Relaxed structures: ZnSiSb2

Films of ZnSiSb2 with (11-20) faces were cut to different thicknesses. Each has the bulk's composition, and bare surfaces. Indices refer to the conventional cell of the ordered crystal (P3m1). The in-plane lattice was held at the bulk's, and all atoms relaxed.

The (11-20) surface of ZnSiSb2 (P3m1), 4.3 Å film, relaxed in PBE (VASP):
8
Lattice="7.0933 0 0 0 7.4789 0 0 0 15.159" pbc="T T F"
Sb 0.994 3.874 6.006
Sb 4.565 6.165 6.59
Si 3.249 4.018 7.105
Zn 0.058 5.886 7.453
Zn 0.058 2.147 7.706
Si 3.249 0.279 8.054
Sb 4.565 2.426 8.569
Sb 0.994 0.134 9.153

The (11-20) surface of ZnSiSb2 (P3m1), 6.5 Å film, relaxed in PBE (VASP):
12
Lattice="7.0933 0 0 0 7.4789 0 0 0 17.3179" pbc="T T F"
Sb 1.094 3.469 6.218
Sb 4.449 6.335 6.467
Zn 6.97 5.619 7.166
Si 3.145 4.326 7.481
Si 3.612 0.042 8.659
Sb 0.984 0.14 8.659
Sb 4.651 2.452 8.659
Zn 0.222 2.744 8.659
Si 3.145 4.326 9.837
Zn 6.97 5.619 10.152
Sb 4.449 6.335 10.85
Sb 1.094 3.469 11.1

The (11-20) surface of ZnSiSb2 (P3m1), 8.6 Å film, relaxed in PBE (VASP):
16
Lattice="7.0933 0 0 0 7.4789 0 0 0 19.4769" pbc="T T F"
Sb 0.945 3.615 5.996
Sb 4.435 6.262 6.561
Si 3.154 4.081 7.044
Zn 7.047 5.799 7.087
Zn 0.313 2.607 8.391
Sb 4.551 2.509 8.617
Si 3.488 0.007 8.71
Sb 0.894 0.049 8.774
Sb 0.894 3.789 10.703
Si 3.488 3.746 10.767
Sb 4.551 6.249 10.86
Zn 0.313 6.346 11.086
Si 3.154 0.342 12.433
Zn 7.047 2.059 12.39
Sb 4.435 2.523 12.916
Sb 0.945 7.354 13.481
